Relaxed structures: Li2O

In Li2O, one Li atom in 32 was replaced by P, Cr or Ag. All runs used one cell of 48 atoms, in which the atoms and the lattice relaxed.

Cr substituting for Li in Li2O (Fm-3m), 1 in 32, spin-polarized, relaxed in PBEsol (VASP):
{"group": "I-43m", "cell": {"a": 9.248}, "sites": [["Cr", "2a", 0, 0, 0], ["Li", "6b", 0, 0, 0.5], ["Li", "8c", 0.2469, 0.2469, 0.2469], ["Li", "12d", 0, 0.25, 0.5], ["Li", "12e", 0, 0, 0.2598], ["Li", "24g", 0.001, 0.2504, 0.7496], ["O", "8c", 0.132, 0.132, 0.868], ["O", "24g", 0.1237, 0.3757, 0.6243]]}

Ag substituting for Li in Li2O (Fm-3m), 1 in 32, relaxed in PBEsol (VASP):
{"group": "I-43m", "cell": {"a": 9.286}, "sites": [["Ag", "2a", 0, 0, 0], ["Li", "6b", 0, 0, 0.5], ["Li", "8c", 0.2426, 0.2426, 0.2426], ["Li", "12d", 0, 0.25, 0.5], ["Li", "12e", 0, 0, 0.2596], ["Li", "24g", 0.0056, 0.252, 0.748], ["O", "8c", 0.139, 0.139, 0.861], ["O", "24g", 0.1229, 0.1229, 0.375]]}
